Relaxed structures from a DFT study of interstitial P in SnO2 (P42/mnm)

They can include metastable forms and reference structures, such as a clean host or a free molecule. Learned potentials proposed many of the starting structures, and made any amorphous part.

A periodic cell (O48PSn24, charge +5), relaxed in r2SCAN:
73
Lattice="9.5187 0 0 0 9.5187 0 0 0 9.6027" pbc="T T T"
Sn 9.177 0.078 0.004
O 6.284 1.504 0.003
O 8.133 3.226 0.002
O 3.341 3.292 0
Sn 4.802 4.776 0
Sn 9.491 4.752 0.001
O 1.437 6.235 -0.001
O 6.163 6.3 0.001
O 8.018 8.02 0.003
Sn 5.119 9.449 0.001
O 3.478 0.677 1.216
O 1.304 8.848 1.208
Sn 2.419 2.532 1.648
Sn 7.137 2.467 1.639
O 0.945 3.877 1.598
O 5.72 3.905 1.602
O 8.575 5.621 1.602
O 3.834 5.65 1.599
Sn 2.357 6.991 1.65
Sn 7.161 7.061 1.638
O 8.567 0.934 1.668
O 5.731 8.592 1.664
O 6.078 1.481 3.138
O 8.222 8.045 3.138
O 1.495 1.479 3.161
O 3.431 3.244 3.215
O 8.074 3.243 3.247
Sn 9.491 4.721 3.226
Sn 4.804 4.803 3.228
O 1.345 6.28 3.216
O 6.225 6.28 3.244
O 3.282 8.047 3.16
Sn 4.766 9.432 3.245
Sn 0.009 0.098 3.253
O 3.795 0.832 4.801
O 8.515 0.915 4.811
Sn 7.036 2.344 4.805
Sn 2.424 2.374 4.8
O 0.989 3.844 4.801
O 5.712 3.875 4.801
O 8.585 5.648 4.801
O 3.788 5.681 4.802
Sn 2.353 7.153 4.798
Sn 7.26 7.181 4.802
O 5.782 8.61 4.803
O 0.983 8.695 4.803
Sn 0.021 0.091 6.365
O 1.496 1.485 6.441
O 3.433 3.246 6.385
O 8.071 3.246 6.362
Sn 9.489 4.721 6.377
Sn 4.808 4.802 6.375
O 1.345 6.279 6.382
O 6.226 6.28 6.361
O 3.284 8.042 6.439
Sn 4.764 9.433 6.36
O 6.074 1.483 6.47
O 8.223 8.043 6.468
O 8.566 0.931 7.941
Sn 2.357 6.986 7.949
O 5.733 8.594 7.94
Sn 2.42 2.539 7.952
Sn 7.138 2.464 7.969
O 0.945 3.881 8.005
O 5.721 3.903 8.004
O 3.833 5.645 8.002
O 8.575 5.621 8.003
Sn 7.162 7.062 7.969
O 3.478 0.678 8.378
O 1.3 8.847 8.373
P 2.389 0.005 9.592
O 1.461 1.403 9.598
O 3.315 8.124 9.596

A periodic cell (O48PSn24, charge +5), relaxed in r2SCAN:
73
Lattice="9.5187 0 0 0 9.5187 0 0 0 9.6027" pbc="T T T"
O 6.271 1.466 0.096
O 3.238 3.279 0.094
O 6.169 6.154 0.068
O 3.338 8.107 0.065
Sn 2.026 2.336 1.473
Sn 7.487 2.409 1.47
O 8.718 0.9 1.595
O 0.786 3.84 1.597
O 3.816 5.612 1.64
O 8.577 5.672 1.604
Sn 2.329 7.119 1.593
Sn 7.182 7.145 1.594
O 0.93 8.587 1.604
O 5.691 8.645 1.64
O 3.981 1.229 1.689
O 5.532 3.514 1.7
P 4.756 2.368 2.42
O 5.895 1.591 3.146
O 3.61 3.146 3.139
O 1.505 1.44 3.173
O 8.003 3.302 3.174
Sn 9.5 4.798 3.222
O 1.445 6.202 3.21
O 6.221 6.345 3.218
O 3.288 7.917 3.219
O 8.062 8.061 3.213
Sn 0.006 9.466 3.221
Sn 4.72 5.105 3.343
Sn 4.793 9.154 3.343
O 3.838 0.845 4.722
O 8.536 0.953 4.75
O 0.972 3.791 4.75
O 5.667 3.893 4.722
O 8.595 5.611 4.826
O 0.912 8.649 4.824
Sn 2.318 2.251 4.863
Sn 7.189 2.49 4.863
O 3.709 5.674 4.914
Sn 2.263 7.141 4.865
Sn 7.243 7.117 4.866
O 5.799 8.585 4.918
Sn 4.754 0.03 6.426
Sn 9.445 0.02 6.418
O 6.168 1.53 6.356
O 3.341 3.213 6.354
O 8.078 3.33 6.449
Sn 0.063 4.724 6.421
Sn 4.752 4.716 6.426
O 1.426 6.225 6.445
O 6.209 6.157 6.388
O 8.081 8.037 6.446
O 3.299 8.103 6.388
O 1.43 1.413 6.45
O 8.536 0.912 8.032
Sn 2.414 2.371 7.994
Sn 7.096 2.37 7.993
O 0.973 3.829 8.032
O 3.787 5.692 7.969
O 8.604 5.695 7.973
Sn 7.105 7.061 7.999
Sn 2.4 7.2 7.998
O 0.903 8.568 7.972
O 5.718 8.571 7.97
O 3.909 0.954 8.064
O 5.599 3.788 8.062
O 1.447 1.33 9.504
O 8.061 3.413 9.501
Sn 4.632 4.806 9.551
Sn 0.006 4.86 9.552
O 1.507 6.219 9.594
O 8.001 8.041 9.593
Sn 9.501 9.4 9.552
Sn 4.877 9.456 9.555

A periodic cell (O48PSn24, charge +4, atomic moments summing to 0.9 μB), relaxed in r2SCAN:
73
Lattice="9.5187 0 0 0 9.5187 0 0 0 9.6027" pbc="T T T"
O 1.464 6.251 0.041
O 8.02 8.034 0.043
O 1.468 1.313 0.068
O 8.017 3.458 0.07
O 8.57 0.978 1.539
O 0.916 3.796 1.533
O 3.885 0.959 1.604
Sn 2.444 2.372 1.569
Sn 7.037 2.397 1.572
O 5.599 3.813 1.602
O 3.86 5.704 1.604
Sn 6.968 7.11 1.556
Sn 2.514 7.178 1.551
O 5.637 8.6 1.606
O 8.827 6.062 1.992
O 0.66 8.241 1.971
Sn 4.753 0.041 3.206
Sn 9.422 0.364 3.207
O 6.272 1.402 3.208
O 1.489 1.516 3.208
O 7.991 3.264 3.205
O 3.209 3.372 3.203
Sn 0.061 4.409 3.201
Sn 4.729 4.732 3.204
O 1.382 6.215 3.197
O 6.209 6.192 3.206
P 9.499 7.145 3.203
O 3.276 8.099 3.2
O 8.104 8.079 3.205
O 8.826 6.06 4.427
O 0.659 8.23 4.409
O 3.885 0.961 4.808
Sn 2.446 2.377 4.842
Sn 7.038 2.401 4.842
O 5.597 3.812 4.804
O 3.857 5.701 4.803
O 5.627 8.589 4.802
O 8.569 0.979 4.875
O 0.917 3.799 4.869
Sn 6.971 7.113 4.855
Sn 2.516 7.179 4.851
O 1.466 1.319 6.343
O 8.021 3.455 6.343
Sn 4.785 0.043 6.433
O 3.231 3.313 6.449
Sn 4.707 4.728 6.432
Sn 0.065 4.779 6.442
O 6.255 6.103 6.422
O 1.466 6.253 6.363
O 8.023 8.042 6.365
O 3.235 8.188 6.42
Sn 9.41 0.009 6.461
O 6.26 1.459 6.45
O 3.856 0.952 8.005
O 8.593 1.016 8.022
Sn 2.326 2.279 8.007
Sn 7.166 2.493 8.009
O 0.895 3.756 7.998
O 5.634 3.819 8.004
O 3.825 5.744 8.005
O 8.667 5.744 8.003
Sn 7.13 7.112 8.005
Sn 2.358 7.178 8.005
O 0.822 8.547 8.006
O 5.663 8.545 8.005
Sn 4.784 0.044 9.577
O 6.251 1.466 9.565
O 3.229 3.312 9.565
Sn 4.705 4.727 9.576
Sn 0.068 4.77 9.555
O 6.251 6.104 9.589
O 3.238 8.186 9.588
Sn 9.425 9.503 9.573

A periodic cell (O48PSn24, charge +4, atomic moments summing to 0.8 μB), relaxed in r2SCAN:
73
Lattice="9.5187 0 0 0 9.5187 0 0 0 9.6027" pbc="T T T"
O 1.478 1.53 0.019
O 6.263 1.453 0.036
O 7.977 3.323 0.017
O 3.318 3.355 0.035
O 6.262 6.193 0.046
O 8.124 8.074 0.092
O 3.369 8.009 0.311
O 3.9 0.964 1.627
O 8.571 1.02 1.626
Sn 2.389 2.424 1.627
Sn 7.114 2.425 1.626
O 0.891 3.833 1.625
O 5.641 3.865 1.626
O 8.819 5.788 1.629
O 3.994 5.962 1.627
Sn 1.009 6.952 1.624
Sn 7.195 7.075 1.626
P 3.997 7.488 1.624
O 5.389 8.284 1.619
O 0.973 8.863 1.625
O 3.374 8.011 2.938
O 1.478 1.531 3.234
O 6.264 1.453 3.216
O 7.978 3.324 3.235
O 3.317 3.356 3.22
O 6.256 6.198 3.207
O 8.121 8.077 3.159
Sn 4.739 0.216 3.324
Sn 9.473 0.171 3.256
Sn 9.512 4.57 3.325
Sn 4.84 4.7 3.301
O 1.479 6.066 3.302
O 0.982 8.601 4.731
O 8.595 5.688 4.792
O 3.879 5.751 4.785
Sn 7.173 7.166 4.822
O 5.644 8.583 4.75
O 3.774 0.916 4.887
O 8.595 0.935 4.881
Sn 2.386 2.422 4.861
Sn 7.137 2.365 4.871
O 0.904 3.795 4.907
O 5.689 3.809 4.877
Sn 2.348 7.091 4.855
O 1.491 1.434 6.428
O 6.197 1.403 6.427
O 8.034 3.323 6.427
O 3.311 3.373 6.428
Sn 4.775 4.814 6.429
Sn 9.453 4.792 6.429
O 1.426 6.201 6.429
O 6.219 6.275 6.427
O 3.298 8.035 6.426
O 8.107 8.076 6.427
Sn 0.084 9.487 6.426
Sn 4.776 9.455 6.427
O 0.901 3.791 7.948
O 3.773 0.914 7.97
O 8.595 0.934 7.974
Sn 2.386 2.422 7.995
Sn 7.137 2.365 7.982
O 5.69 3.807 7.976
Sn 2.351 7.092 8.002
Sn 7.173 7.165 8.032
O 8.594 5.687 8.066
O 3.882 5.754 8.074
O 0.982 8.601 8.12
O 5.644 8.583 8.103
Sn 4.74 0.215 9.533
Sn 9.511 4.569 9.531
Sn 9.474 0.17 9.597
Sn 4.842 4.699 9.552
O 1.477 6.063 9.551

A periodic cell (O48PSn24, charge +5), relaxed in HSE06:
73
Lattice="9.5187 0 0 0 9.5187 0 0 0 9.6027" pbc="T T T"
O 6.162 1.452 0.044
O 1.369 1.504 0.27
O 3.82 0.694 1.573
O 8.872 1.224 1.582
P 0.737 2.02 1.578
Sn 7.084 2.451 1.575
Sn 3.783 2.583 1.575
O 0.746 3.543 1.577
O 5.461 3.728 1.575
O 8.636 5.645 1.574
O 3.869 5.675 1.575
Sn 2.365 7.092 1.575
Sn 7.16 7.095 1.575
O 5.7 8.507 1.575
O 0.837 8.563 1.575
O 1.377 1.506 2.881
O 6.16 1.453 3.105
O 8.01 3.325 3.156
O 3.3 3.423 3.241
Sn 9.441 4.816 3.247
O 1.441 6.168 3.168
O 6.295 6.203 3.185
O 3.278 7.992 3.175
O 8.015 8.055 3.167
Sn 4.804 9.353 3.208
Sn 4.767 4.949 3.271
Sn 0.007 9.303 3.273
O 3.778 0.919 4.688
O 8.633 0.925 4.702
O 0.889 3.771 4.728
O 5.68 3.844 4.744
Sn 2.415 2.43 4.805
Sn 7.105 2.358 4.769
O 3.854 5.72 4.846
O 8.594 5.695 4.824
Sn 2.372 7.104 4.807
Sn 7.145 7.149 4.826
O 0.976 8.608 4.825
O 5.679 8.584 4.822
Sn 4.683 0.028 6.375
Sn 9.507 0.067 6.376
O 1.469 1.492 6.376
O 6.177 1.45 6.377
O 8.058 3.24 6.376
O 3.33 3.317 6.375
Sn 4.822 4.734 6.376
Sn 9.515 4.699 6.377
O 1.454 6.154 6.376
O 6.244 6.202 6.376
O 3.27 8.082 6.377
O 8.083 8.111 6.375
Sn 2.417 2.431 7.945
O 3.853 5.718 7.908
O 8.594 5.695 7.929
Sn 2.372 7.103 7.945
Sn 7.147 7.15 7.925
O 0.976 8.607 7.926
O 5.679 8.584 7.929
O 8.633 0.924 8.05
Sn 7.106 2.358 7.983
O 0.891 3.771 8.024
O 5.679 3.843 8.01
O 3.778 0.919 8.062
O 3.3 3.422 9.512
Sn 9.442 4.815 9.505
Sn 4.767 4.948 9.482
Sn 0.009 9.303 9.478
Sn 4.805 9.353 9.543
O 8.014 3.322 9.598
O 1.442 6.168 9.585
O 6.294 6.204 9.566
O 3.278 7.992 9.577
O 8.015 8.056 9.586

A periodic cell (O48PSn24, charge +4, net moment 1 μB), relaxed in HSE06:
73
Lattice="9.5187 0 0 0 9.5187 0 0 0 9.6027" pbc="T T T"
O 6.171 1.444 0.04
O 1.373 1.499 0.269
O 3.825 0.688 1.576
O 8.873 1.232 1.581
P 0.743 2.019 1.576
Sn 7.078 2.453 1.575
Sn 3.749 2.585 1.576
O 0.75 3.542 1.573
O 5.451 3.721 1.573
O 8.636 5.649 1.575
O 3.869 5.684 1.576
Sn 2.367 7.095 1.575
Sn 7.159 7.093 1.574
O 5.706 8.503 1.574
O 0.842 8.557 1.574
O 1.378 1.501 2.883
O 6.168 1.446 3.11
O 8.008 3.331 3.156
Sn 9.439 4.818 3.248
O 1.442 6.166 3.169
O 6.295 6.2 3.186
O 3.28 7.993 3.179
O 8.017 8.053 3.167
Sn 4.806 9.356 3.209
O 3.299 3.437 3.256
Sn 4.766 4.946 3.271
Sn 0.009 9.304 3.274
O 3.781 0.918 4.693
O 8.632 0.925 4.706
O 0.883 3.771 4.73
O 5.684 3.843 4.745
Sn 2.414 2.43 4.807
Sn 7.107 2.356 4.769
O 3.861 5.727 4.85
O 8.593 5.702 4.827
Sn 2.374 7.103 4.808
Sn 7.145 7.151 4.826
O 0.974 8.601 4.827
O 5.681 8.581 4.823
Sn 4.683 0.028 6.376
Sn 9.507 0.066 6.376
O 6.177 1.449 6.377
O 1.468 1.489 6.377
O 8.057 3.244 6.375
O 3.331 3.32 6.375
Sn 4.824 4.732 6.377
Sn 9.513 4.7 6.376
O 1.455 6.151 6.376
O 6.245 6.199 6.376
O 3.269 8.082 6.377
O 8.082 8.111 6.376
Sn 2.416 2.431 7.945
O 3.859 5.725 7.905
O 8.592 5.701 7.928
Sn 2.373 7.102 7.945
Sn 7.145 7.15 7.925
O 0.974 8.599 7.922
O 5.681 8.58 7.928
O 8.632 0.925 8.047
Sn 7.108 2.356 7.983
O 0.885 3.772 8.019
O 5.684 3.842 8.007
O 3.78 0.918 8.062
O 3.297 3.435 9.499
Sn 9.44 4.817 9.503
Sn 4.766 4.944 9.483
Sn 0.009 9.302 9.477
Sn 4.806 9.356 9.543
O 8.012 3.328 9.596
O 1.443 6.165 9.584
O 6.293 6.2 9.566
O 3.279 7.993 9.573
O 8.016 8.053 9.584

A periodic cell (O48PSn24, charge +3), relaxed in HSE06:
73
Lattice="9.5187 0 0 0 9.5187 0 0 0 9.6027" pbc="T T T"
O 6.268 1.403 0.026
O 1.479 1.457 0.028
O 7.941 3.324 0.018
O 3.275 3.356 0.029
O 6.325 6.114 0.028
O 3.464 8.009 0.105
O 7.964 8.126 0.06
O 3.902 0.937 1.621
O 8.584 1.041 1.621
Sn 2.381 2.388 1.62
Sn 7.093 2.386 1.621
O 0.871 3.829 1.621
O 5.606 3.784 1.621
O 4.165 5.906 1.621
O 8.892 5.868 1.621
Sn 1.301 6.838 1.621
Sn 7.154 7.078 1.621
P 3.645 7.402 1.621
O 5.243 8.243 1.62
O 0.731 8.702 1.621
O 3.466 8.007 3.136
Sn 9.437 0.106 3.243
O 6.268 1.403 3.216
O 1.48 1.457 3.213
O 7.941 3.324 3.224
O 3.275 3.356 3.211
O 6.325 6.114 3.213
O 7.964 8.126 3.182
Sn 4.775 0.105 3.292
Sn 9.465 4.592 3.312
Sn 4.832 4.689 3.281
O 1.391 6.028 3.429
O 0.933 8.567 4.748
O 3.828 0.926 4.844
Sn 2.373 2.376 4.836
O 3.886 5.719 4.79
O 8.568 5.652 4.824
Sn 7.146 7.133 4.827
O 5.661 8.574 4.81
O 8.609 0.938 4.866
Sn 7.124 2.348 4.864
O 0.832 3.706 4.878
O 5.646 3.766 4.861
Sn 2.354 7.084 4.852
O 1.515 1.376 6.421
O 6.207 1.397 6.422
O 3.258 3.345 6.422
O 7.998 3.31 6.423
Sn 9.47 4.747 6.422
Sn 4.747 4.771 6.422
O 1.458 6.156 6.423
O 6.212 6.218 6.422
O 3.263 8.044 6.422
O 8.089 8.049 6.421
Sn 0.059 9.468 6.423
Sn 4.755 9.471 6.422
O 3.828 0.926 8
O 8.608 0.938 7.979
Sn 7.124 2.348 7.981
Sn 2.372 2.376 8.007
O 0.831 3.706 7.965
O 5.646 3.766 7.983
O 8.57 5.652 8.02
Sn 2.354 7.084 7.993
Sn 7.147 7.134 8.016
O 5.663 8.575 8.033
O 3.886 5.718 8.055
O 0.933 8.567 8.098
O 1.39 6.029 9.416
Sn 9.466 4.591 9.532
Sn 4.776 0.105 9.552
Sn 9.437 0.106 9.602
Sn 4.832 4.69 9.565

A periodic cell (O48PSn24, charge +2, net moment 1 μB), relaxed in HSE06:
73
Lattice="9.5187 0 0 0 9.5187 0 0 0 9.6027" pbc="T T T"
Sn 9.192 0.076 0.045
Sn 4.795 4.763 0.002
Sn 9.497 4.779 0.007
O 6.184 6.265 0.007
O 8.034 8.009 0.033
Sn 5.133 9.462 0.004
O 1.402 8.841 1.044
O 3.475 0.688 1.149
O 8.528 0.985 1.641
Sn 2.404 2.514 1.641
Sn 7.146 2.477 1.632
O 0.935 3.876 1.589
O 5.699 3.881 1.597
O 3.841 5.667 1.597
O 8.594 5.651 1.616
Sn 2.37 7.019 1.646
Sn 7.13 7.046 1.666
O 5.712 8.572 1.66
O 6.102 1.49 3.149
O 1.512 1.531 3.171
O 3.416 3.261 3.204
O 8.058 3.293 3.242
Sn 9.502 4.734 3.231
Sn 4.789 4.77 3.227
O 1.373 6.269 3.216
O 8.033 8.015 3.212
O 3.273 8.061 3.171
O 6.197 6.209 3.254
Sn 0.048 9.487 3.268
Sn 4.772 9.452 3.259
O 3.805 0.86 4.828
O 8.556 0.912 4.814
Sn 7.08 2.339 4.799
Sn 2.405 2.378 4.796
O 5.707 3.846 4.809
O 0.981 3.859 4.8
O 3.802 5.672 4.802
O 8.59 5.658 4.816
Sn 2.372 7.145 4.815
Sn 7.199 7.139 4.832
O 5.729 8.577 4.816
O 1.012 8.643 4.97
Sn 0.005 0.092 6.399
O 1.456 1.536 6.436
O 3.404 3.271 6.376
O 8.075 3.265 6.371
Sn 9.497 4.731 6.38
Sn 4.798 4.784 6.376
O 1.4 6.219 6.39
O 6.224 6.244 6.4
O 3.349 7.999 6.441
Sn 4.774 9.443 6.367
O 6.116 1.473 6.458
O 8.168 8.05 6.476
Sn 2.403 2.555 7.94
Sn 2.377 6.99 7.942
O 5.76 8.609 7.948
O 8.553 0.93 7.983
Sn 7.14 2.468 7.97
O 0.924 3.885 8.013
O 5.699 3.88 7.997
O 3.84 5.634 8.009
O 8.601 5.656 8.004
Sn 7.168 7.074 7.99
O 3.471 0.704 8.339
O 1.327 8.851 8.281
P 2.413 0.006 9.501
O 1.46 1.399 9.546
O 3.373 8.139 9.516
O 6.243 1.548 9.596
O 3.314 3.306 9.601
O 8.094 3.3 9.593
O 1.457 6.237 9.599

A periodic cell (O48PSn24, charge +1), relaxed in HSE06:
73
Lattice="9.5187 0 0 0 9.5187 0 0 0 9.6027" pbc="T T T"
Sn 4.766 0.026 0.008
O 6.246 1.461 0.041
O 3.293 3.236 0.018
O 7.94 7.964 0.004
O 3.273 8.074 0
P 0.643 1.219 0.563
O 3.893 0.922 1.639
O 8.886 1.207 1.569
Sn 7.126 2.461 1.6
O 5.647 3.83 1.633
O 0.977 3.936 1.569
O 3.846 5.611 1.561
O 8.603 5.712 1.584
Sn 7.057 7.068 1.615
O 5.663 8.562 1.586
Sn 2.463 2.392 1.72
Sn 2.517 7.097 1.665
O 0.956 8.401 1.849
O 8.024 8.123 3.148
Sn 4.835 0.009 3.22
O 6.327 1.435 3.167
O 8.079 3.347 3.185
Sn 0.036 4.791 3.184
Sn 4.759 4.767 3.229
O 1.565 6.162 3.221
O 6.204 6.217 3.225
O 3.401 8.042 3.227
O 1.476 1.431 3.327
O 3.318 3.313 3.26
Sn 0.049 9.477 3.294
O 3.857 0.935 4.793
O 8.594 0.92 4.786
Sn 2.362 2.377 4.841
Sn 7.193 2.406 4.799
O 5.733 3.829 4.773
O 0.919 3.857 4.795
O 3.881 5.669 4.815
O 8.61 5.725 4.759
Sn 2.43 7.157 4.796
Sn 7.157 7.18 4.79
O 5.731 8.641 4.82
O 0.942 8.595 4.86
O 1.528 6.23 6.334
Sn 9.478 0.047 6.42
Sn 4.758 0.065 6.407
O 1.438 1.529 6.436
O 6.19 1.517 6.37
O 3.359 3.308 6.359
O 8.135 3.297 6.421
Sn 4.829 4.713 6.377
Sn 0.01 4.843 6.368
O 6.204 6.202 6.363
O 3.431 8.029 6.367
O 8.068 8.007 6.398
O 1.077 8.486 7.752
O 8.407 0.689 7.936
Sn 2.389 2.548 7.938
O 1.155 4.241 7.949
Sn 2.532 7.066 7.91
O 3.756 0.951 8.045
Sn 7.21 2.287 7.99
O 5.702 3.769 7.984
O 3.869 5.597 8.01
O 8.573 5.726 7.989
Sn 7.041 7.113 7.954
O 5.643 8.617 8.005
O 0.63 2.183 8.982
Sn 0.27 8.483 9.527
O 7.976 3.393 9.591
Sn 4.809 4.664 9.582
Sn 9.504 4.76 9.564
O 6.168 6.176 9.584
O 1.272 6.531 9.588

A periodic cell (O48PSn24, charge +5), relaxed in DD-RSH-CAM:
73
Lattice="9.5187 0 0 0 9.5187 0 0 0 9.6027" pbc="T T T"
O 6.174 1.452 0.036
O 1.347 1.506 0.282
O 3.866 0.709 1.574
O 8.864 1.234 1.581
P 0.717 2.014 1.577
Sn 7.078 2.452 1.576
Sn 3.771 2.595 1.575
O 0.715 3.527 1.577
O 5.452 3.724 1.574
O 8.635 5.636 1.574
O 3.866 5.659 1.574
Sn 2.365 7.093 1.575
Sn 7.159 7.095 1.575
O 5.705 8.509 1.575
O 0.826 8.568 1.575
O 1.354 1.507 2.87
O 6.173 1.453 3.115
O 8.004 3.326 3.158
O 1.441 6.17 3.164
O 6.289 6.213 3.183
O 3.276 7.993 3.173
O 8.022 8.038 3.169
Sn 4.807 9.355 3.208
O 3.321 3.41 3.258
Sn 9.437 4.816 3.251
Sn 4.773 4.951 3.278
Sn 0.003 9.3 3.277
O 3.781 0.917 4.693
O 8.631 0.914 4.708
O 0.898 3.779 4.729
Sn 2.421 2.433 4.814
Sn 7.108 2.363 4.773
O 5.684 3.856 4.751
O 3.852 5.72 4.843
O 8.591 5.689 4.825
Sn 2.374 7.106 4.808
Sn 7.145 7.147 4.826
O 0.97 8.6 4.826
O 5.678 8.585 4.82
Sn 4.69 0.024 6.376
Sn 9.509 0.058 6.376
O 1.471 1.493 6.376
O 6.179 1.454 6.376
O 8.063 3.241 6.377
O 3.331 3.323 6.375
Sn 4.821 4.746 6.376
Sn 9.517 4.705 6.376
O 1.455 6.161 6.376
O 6.241 6.214 6.377
O 3.271 8.08 6.376
O 8.08 8.102 6.376
Sn 2.423 2.434 7.936
O 3.851 5.719 7.909
O 8.591 5.688 7.928
Sn 2.375 7.106 7.944
Sn 7.146 7.148 7.927
O 0.971 8.6 7.926
O 5.678 8.585 7.932
O 8.632 0.913 8.045
Sn 7.108 2.362 7.98
O 0.899 3.778 8.023
O 5.684 3.855 8.002
O 3.781 0.917 8.059
O 3.321 3.408 9.494
Sn 9.438 4.815 9.502
Sn 4.773 4.951 9.474
Sn 0.005 9.301 9.476
Sn 4.808 9.355 9.544
O 8.006 3.323 9.595
O 1.442 6.17 9.587
O 6.289 6.213 9.569
O 3.276 7.993 9.579
O 8.023 8.04 9.584

A periodic cell (O48PSn24, charge +4, net moment 1 μB), relaxed in DD-RSH-CAM:
73
Lattice="9.5187 0 0 0 9.5187 0 0 0 9.6027" pbc="T T T"
O 6.184 1.444 0.031
O 1.35 1.499 0.282
O 3.874 0.709 1.576
O 8.864 1.242 1.581
P 0.722 2.014 1.576
Sn 7.071 2.453 1.575
Sn 3.732 2.6 1.576
O 0.719 3.526 1.573
O 5.441 3.714 1.573
O 8.634 5.641 1.575
O 3.866 5.668 1.576
Sn 2.367 7.096 1.575
Sn 7.158 7.093 1.575
O 5.709 8.505 1.574
O 0.831 8.562 1.574
O 1.354 1.502 2.87
O 6.182 1.445 3.12
O 8.001 3.333 3.158
O 1.442 6.169 3.166
O 6.289 6.21 3.184
O 3.278 7.995 3.176
O 8.024 8.037 3.17
Sn 4.809 9.359 3.208
O 3.321 3.422 3.273
Sn 9.436 4.817 3.252
Sn 4.771 4.947 3.277
Sn 0.005 9.301 3.277
O 3.785 0.916 4.699
O 8.63 0.914 4.711
O 0.892 3.779 4.731
Sn 2.419 2.432 4.816
Sn 7.11 2.362 4.773
O 5.688 3.855 4.752
O 3.858 5.727 4.847
O 8.589 5.696 4.827
Sn 2.376 7.105 4.808
Sn 7.144 7.148 4.826
O 0.969 8.594 4.828
O 5.68 8.58 4.821
Sn 4.691 0.025 6.377
Sn 9.508 0.058 6.376
O 1.469 1.49 6.376
O 6.181 1.452 6.376
O 8.063 3.244 6.376
O 3.331 3.327 6.375
Sn 4.822 4.744 6.376
Sn 9.516 4.705 6.375
O 1.457 6.158 6.376
O 6.242 6.21 6.376
O 3.271 8.081 6.376
O 8.079 8.102 6.376
Sn 2.42 2.433 7.935
O 3.857 5.725 7.907
O 8.589 5.695 7.927
Sn 2.377 7.104 7.944
Sn 7.144 7.147 7.927
O 0.969 8.592 7.921
O 5.679 8.579 7.931
O 8.631 0.914 8.042
Sn 7.11 2.361 7.98
O 0.893 3.78 8.018
O 5.688 3.854 7.999
O 3.785 0.916 8.058
O 3.318 3.421 9.481
Sn 9.437 4.816 9.501
Sn 4.771 4.946 9.476
Sn 0.006 9.299 9.474
Sn 4.809 9.359 9.545
O 8.004 3.33 9.594
O 1.442 6.168 9.586
O 6.288 6.209 9.569
O 3.278 7.995 9.576
O 8.024 8.036 9.582

A periodic cell (O48PSn24, charge +3), relaxed in DD-RSH-CAM:
73
Lattice="9.5187 0 0 0 9.5187 0 0 0 9.6027" pbc="T T T"
O 6.249 1.427 0.025
O 1.469 1.468 0.03
O 3.29 3.341 0.032
O 7.963 3.301 0.018
O 6.319 6.125 0.026
O 7.969 8.113 0.05
O 3.484 7.997 0.119
O 3.895 0.927 1.621
O 8.561 1.019 1.62
Sn 2.382 2.388 1.621
Sn 7.095 2.387 1.621
O 0.886 3.846 1.621
O 5.625 3.808 1.621
O 4.187 5.918 1.621
O 8.893 5.862 1.621
Sn 1.308 6.842 1.621
Sn 7.166 7.077 1.621
P 3.669 7.4 1.62
O 5.251 8.244 1.621
O 0.695 8.69 1.621
O 3.486 7.995 3.122
Sn 9.434 0.101 3.243
O 6.248 1.427 3.216
O 1.468 1.468 3.211
O 3.29 3.341 3.211
O 7.963 3.301 3.224
O 6.319 6.125 3.216
O 7.969 8.113 3.192
Sn 4.775 0.102 3.29
Sn 9.467 4.597 3.312
Sn 4.836 4.693 3.283
O 1.354 6.065 3.44
O 3.818 0.912 4.843
Sn 2.371 2.372 4.838
O 8.553 5.628 4.832
O 3.869 5.701 4.79
Sn 7.147 7.13 4.83
O 0.941 8.582 4.754
O 5.669 8.587 4.813
O 8.597 0.925 4.861
Sn 7.122 2.347 4.864
O 0.856 3.73 4.875
O 5.663 3.786 4.862
Sn 2.347 7.08 4.857
O 1.496 1.395 6.423
O 6.195 1.411 6.422
O 3.275 3.323 6.422
O 8.018 3.283 6.422
Sn 9.469 4.738 6.422
Sn 4.745 4.77 6.423
O 1.447 6.163 6.422
O 6.2 6.228 6.422
O 3.27 8.028 6.422
O 8.091 8.04 6.422
Sn 0.052 9.471 6.421
Sn 4.755 9.471 6.422
O 3.818 0.912 8.001
O 8.597 0.925 7.983
Sn 7.122 2.347 7.98
Sn 2.372 2.373 8.006
O 0.856 3.729 7.97
O 5.664 3.785 7.982
O 8.554 5.629 8.012
Sn 2.348 7.08 7.987
Sn 7.146 7.129 8.014
O 5.67 8.588 8.031
O 3.868 5.701 8.055
O 0.941 8.582 8.089
O 1.353 6.066 9.404
Sn 9.467 4.598 9.532
Sn 4.776 0.101 9.554
Sn 9.435 0.101 9.601
Sn 4.836 4.693 9.561
